Relaxed structures: RbKHgTe

In RbKHgTe, one K atom in 8 was replaced by Na or Ba. All runs used one cell of 32 atoms, in which the atoms and the lattice relaxed.

RbKHgTe (F-43m), relaxed in r2SCAN:
{"group": "F-43m", "cell": {"a": 8.467}, "sites": [["Hg", "4d", 0.25, 0.25, 0.75], ["K", "4b", 0, 0, 0.5], ["Rb", "4a", 0, 0, 0], ["Te", "4c", 0.25, 0.25, 0.25]]}

RbKHgTe (F-43m), relaxed in r2SCAN+D3(BJ):
{"group": "F-43m", "cell": {"a": 8.369}, "sites": [["Hg", "4d", 0.25, 0.25, 0.75], ["K", "4b", 0, 0, 0.5], ["Rb", "4a", 0, 0, 0], ["Te", "4c", 0.25, 0.25, 0.25]]}

Na substituting for K in RbKHgTe (F-43m), 1 in 8, relaxed in r2SCAN:
{"group": "F-43m", "cell": {"a": 16.867}, "sites": [["Hg", "16e", 0.1255, 0.1255, 0.1255], ["Hg", "16e", 0.1292, 0.1292, 0.6292], ["K", "4c", 0.25, 0.25, 0.25], ["K", "24f", 0, 0, 0.2521], ["Na", "4d", 0.25, 0.25, 0.75], ["Rb", "4a", 0, 0, 0], ["Rb", "4b", 0, 0, 0.5], ["Rb", "24g", 0.0002, 0.25, 0.25], ["Te", "16e", 0.126, 0.126, 0.374], ["Te", "16e", 0.1288, 0.1288, 0.8712]]}

Na substituting for K in RbKHgTe (F-43m), 1 in 8, relaxed in PBEsol:
{"group": "F-43m", "cell": {"a": 16.59}, "sites": [["Hg", "16e", 0.1258, 0.1258, 0.1258], ["Hg", "16e", 0.1312, 0.1312, 0.6312], ["K", "4c", 0.25, 0.25, 0.25], ["K", "24f", 0, 0, 0.2525], ["Na", "4d", 0.25, 0.25, 0.75], ["Rb", "4a", 0, 0, 0], ["Rb", "4b", 0, 0, 0.5], ["Rb", "24g", 0.0006, 0.25, 0.25], ["Te", "16e", 0.1262, 0.1262, 0.3738], ["Te", "16e", 0.1291, 0.1291, 0.8709]]}

Na substituting for K in RbKHgTe (F-43m), 1 in 8, relaxed in r2SCAN+D3(BJ):
{"group": "F-43m", "cell": {"a": 16.671}, "sites": [["Hg", "16e", 0.1254, 0.1254, 0.1254], ["Hg", "16e", 0.1291, 0.1291, 0.6291], ["K", "4c", 0.25, 0.25, 0.25], ["K", "24f", 0, 0, 0.2519], ["Na", "4d", 0.25, 0.25, 0.75], ["Rb", "4a", 0, 0, 0], ["Rb", "4b", 0, 0, 0.5], ["Rb", "24g", 0.0003, 0.25, 0.25], ["Te", "16e", 0.126, 0.126, 0.374], ["Te", "16e", 0.1288, 0.1288, 0.8712]]}

Ba substituting for K in RbKHgTe (F-43m), 1 in 8, spin-polarized, relaxed in r2SCAN:
{"group": "F-43m", "cell": {"a": 16.995}, "sites": [["Ba", "4d", 0.25, 0.25, 0.75], ["Hg", "16e", 0.125, 0.125, 0.625], ["Hg", "16e", 0.1252, 0.1252, 0.1252], ["K", "4c", 0.25, 0.25, 0.25], ["K", "24f", 0, 0, 0.2515], ["Rb", "4a", 0, 0, 0], ["Rb", "4b", 0, 0, 0.5], ["Rb", "24g", 0.0042, 0.25, 0.25], ["Te", "16e", 0.1251, 0.1251, 0.3749], ["Te", "16e", 0.1293, 0.1293, 0.8707]]}

Ba substituting for K in RbKHgTe (F-43m), 1 in 8, spin-polarized, relaxed in PBEsol:
{"group": "F-43m", "cell": {"a": 16.712}, "sites": [["Ba", "4d", 0.25, 0.25, 0.75], ["Hg", "16e", 0.1257, 0.1257, 0.1257], ["Hg", "16e", 0.126, 0.126, 0.626], ["K", "4c", 0.25, 0.25, 0.25], ["K", "24f", 0, 0, 0.2513], ["Rb", "4a", 0, 0, 0], ["Rb", "4b", 0, 0, 0.5], ["Rb", "24g", 0.0039, 0.25, 0.25], ["Te", "16e", 0.1252, 0.1252, 0.3748], ["Te", "16e", 0.1292, 0.1292, 0.8708]]}

Ba substituting for K in RbKHgTe (F-43m), 1 in 8, spin-polarized, relaxed in r2SCAN+D3(BJ) (doubtful):
{"group": "F-43m", "cell": {"a": 16.79}, "sites": [["Ba", "4d", 0.25, 0.25, 0.75], ["Hg", "16e", 0.1246, 0.1246, 0.6246], ["Hg", "16e", 0.1252, 0.1252, 0.1252], ["K", "4c", 0.25, 0.25, 0.25], ["K", "24f", 0, 0, 0.2509], ["Rb", "4a", 0, 0, 0], ["Rb", "4b", 0, 0, 0.5], ["Rb", "24g", 0.0038, 0.25, 0.25], ["Te", "16e", 0.1252, 0.1252, 0.3748], ["Te", "16e", 0.1287, 0.1287, 0.8713]]}
